Relaxed structures: Cu6Zn5Al

In Cu6Zn5Al, one Cu atom in 18 (next to 1 Al and 7 Zn) was replaced by Mn or Pd. All runs used one cell of 36 atoms, in which the atoms and the lattice relaxed.

Cu6Zn5Al (C2/m), relaxed in r2SCAN:
{"group": "C2/m", "cell": {"a": 4.154, "b": 12.48, "c": 5.789, "beta": 90.16}, "sites": [["Al", "2d", 0, 0.5, 0.5], ["Cu", "4i", 0.0001, 0, 0.2496], ["Cu", "8j", 0, 0.3333, 0.7498], ["Zn", "2b", 0, 0.5, 0], ["Zn", "4g", 0, 0.1669, 0], ["Zn", "4h", 0, 0.1666, 0.5]]}

Cu6Zn5Al (C2/m), relaxed in PBEsol:
{"group": "C2/m", "cell": {"a": 4.131, "b": 12.414, "c": 5.795, "beta": 90.13}, "sites": [["Al", "2d", 0, 0.5, 0.5], ["Cu", "4i", 0.0001, 0, 0.2497], ["Cu", "8j", 0, 0.3332, 0.2498], ["Zn", "2b", 0, 0.5, 0], ["Zn", "4g", 0, 0.1667, 0], ["Zn", "4h", 0, 0.1669, 0.5]]}

Mn substituting for Cu (next to 1 Al and 7 Zn) in Cu6Zn5Al (C2/m), 1 in 18, spin-polarized, relaxed in r2SCAN:
36
Lattice="4.1592 -0.0042 -5.8359 -6.2334 -6.2377 -0.0008 -6.2384 6.2427 0.0047" pbc="T T T"
Zn -2.073 -4.145 -5.832
Zn -4.162 2.099 -5.815
Cu -4.204 -4.159 -4.397
Mn -6.228 -2.108 -4.402
Cu -1.996 -2.076 -4.367
Cu -8.307 -0.022 -4.374
Cu -4.184 -0.002 -4.385
Cu 0.001 -0.034 -4.372
Cu -6.236 2.135 -4.357
Cu -2.052 2.094 -4.365
Cu -4.189 4.167 -4.356
Zn -2.095 -4.167 -2.941
Zn -4.079 -2.086 -2.939
Al -10.397 0 -2.899
Al -2.081 0.003 -2.921
Al -6.248 0.063 -2.897
Zn -0.004 2.005 -2.88
Zn -4.158 2.092 -2.901
Zn -6.205 4.169 -2.864
Zn -2.143 4.165 -2.883
Cu -6.201 -2.081 -1.555
Cu -4.15 -4.135 -1.478
Cu -2.076 -2.087 -1.48
Cu -4.158 -0.031 -1.493
Cu -8.328 0.019 -1.435
Cu -0.012 -0.012 -1.425
Cu -6.27 2.086 -1.449
Cu -2.08 2.082 -1.447
Cu -4.143 4.171 -1.352
Zn -8.196 -2.075 -0.016
Zn -4.15 -2.077 -0.031
Zn -6.234 -0.011 -0.005
Zn -2.089 -0.012 -0.001
Zn -10.408 0.087 -0.006
Zn -4.179 1.995 -0.049
Zn -6.312 4.152 -0.011

Mn substituting for Cu (next to 1 Al and 7 Zn) in Cu6Zn5Al (C2/m), 1 in 18, spin-polarized, relaxed in PBEsol:
36
Lattice="4.1398 0.0004 -5.8127 -6.2091 -6.212 0.0008 -6.2048 6.2077 0.0029" pbc="T T T"
Zn -2.07 -4.118 -5.803
Zn -4.035 -2.066 -5.788
Zn -6.213 0.057 -5.8
Zn -4.137 2.078 -5.802
Cu -4.185 -4.144 -4.371
Mn -6.2 -2.094 -4.374
Cu -8.279 -0.023 -4.375
Cu -4.156 0.008 -4.358
Cu -0.001 -0.036 -4.354
Cu -2.044 2.07 -4.356
Cu -4.179 4.147 -4.372
Cu -1.978 -2.071 -4.326
Cu -6.205 2.131 -4.345
Zn -2.089 -4.157 -2.923
Zn -4.085 -2.076 -2.922
Al -6.224 0.028 -2.915
Al -2.071 0.005 -2.897
Zn -0.004 2.018 -2.887
Zn -4.135 2.097 -2.896
Zn -2.123 4.14 -2.912
Al -4.136 6.197 -2.892
Zn -6.158 4.142 -2.836
Cu -4.14 -4.133 -1.461
Cu -6.208 -2.081 -1.546
Cu -2.065 -2.086 -1.471
Cu -4.15 -0.002 -1.483
Cu -6.23 2.044 -1.453
Cu -8.286 -0.007 -1.43
Cu -0.002 0.005 -1.42
Cu -2.07 2.093 -1.439
Cu -4.089 4.15 -1.344
Zn -4.148 -2.062 -0.051
Zn -6.207 -0.03 -0.002
Zn -2.083 -0.006 -0.014
Zn -4.157 2.012 -0.026
Zn -6.249 4.12 -0.012

Pd substituting for Cu (next to 1 Al and 7 Zn) in Cu6Zn5Al (C2/m), 1 in 18, relaxed in r2SCAN:
36
Lattice="4.2007 0.0063 -5.7469 -6.2923 -6.2926 0.0125 -6.2806 6.2809 0.0078" pbc="T T T"
Zn -2.102 -4.196 -5.734
Zn 2.108 -0.009 -5.734
Zn -4.184 2.106 -5.719
Cu -4.23 -4.189 -4.31
Pd -6.273 -2.075 -4.279
Cu -2.043 -2.096 -4.316
Cu -8.369 -0.026 -4.292
Cu -4.189 -0.003 -4.309
Cu 0.006 -0.004 -4.307
Cu -6.288 2.115 -4.285
Cu -2.088 2.1 -4.287
Cu -4.183 4.187 -4.284
Al -4.191 -6.284 -2.856
Zn -2.121 -4.193 -2.894
Zn -4.121 -2.098 -2.858
Al -6.278 0.009 -2.851
Al -2.094 -0.008 -2.875
Zn -4.195 2.092 -2.857
Zn -6.263 4.191 -2.854
Zn -0.005 2.059 -2.84
Zn -2.118 4.187 -2.822
Cu -4.193 -4.173 -1.433
Cu -6.244 -2.111 -1.429
Cu -2.077 -2.107 -1.439
Cu -8.377 0.02 -1.421
Cu -4.178 -0.012 -1.432
Cu -0.008 -0.016 -1.426
Cu -6.318 2.092 -1.442
Cu -2.11 2.075 -1.423
Cu -4.188 4.195 -1.41
Zn -8.326 -2.103 -0.016
Zn -4.167 -2.097 0.001
Zn -10.48 0.047 -0.009
Zn -6.286 -0.003 0.001
Zn -4.221 2.059 -0.023
Zn -6.319 4.168 -0.003

Pd substituting for Cu (next to 1 Al and 7 Zn) in Cu6Zn5Al (C2/m), 1 in 18, relaxed in PBEsol:
36
Lattice="4.1868 0.0043 -5.7267 -6.2688 -6.2692 0.0123 -6.2634 6.2638 0.0074" pbc="T T T"
Zn -2.084 -4.19 -5.714
Zn 2.101 -0.011 -5.713
Zn -4.153 2.099 -5.688
Cu -4.213 -4.165 -4.306
Pd -6.259 -2.07 -4.264
Cu -2.05 -2.089 -4.313
Cu -8.341 -0.03 -4.278
Cu -4.179 -0.007 -4.293
Cu 0.005 0.003 -4.293
Cu -6.257 2.113 -4.275
Cu -2.06 2.096 -4.263
Cu -4.182 4.179 -4.266
Zn -2.108 -4.174 -2.895
Zn 0.003 -2.084 -2.857
Al -2.088 -0.012 -2.866
Al -4.176 -6.255 -2.847
Zn -4.114 -2.094 -2.846
Al -6.258 0.01 -2.842
Zn -4.172 2.089 -2.848
Zn 0.012 2.053 -2.822
Zn -2.122 4.174 -2.806
Cu -4.155 -4.155 -1.415
Cu -6.23 -2.103 -1.421
Cu -2.079 -2.107 -1.43
Cu -8.352 0.036 -1.418
Cu -4.165 -0.01 -1.428
Cu -0.01 -0.022 -1.421
Cu -6.295 2.09 -1.444
Cu -2.092 2.066 -1.417
Cu -4.195 4.186 -1.406
Zn -8.312 -2.086 -0.025
Zn -4.16 -2.082 0.003
Zn -10.447 0.049 -0.008
Zn -6.267 0.005 0
Zn -4.204 2.056 -0.03
Zn -6.31 4.154 0
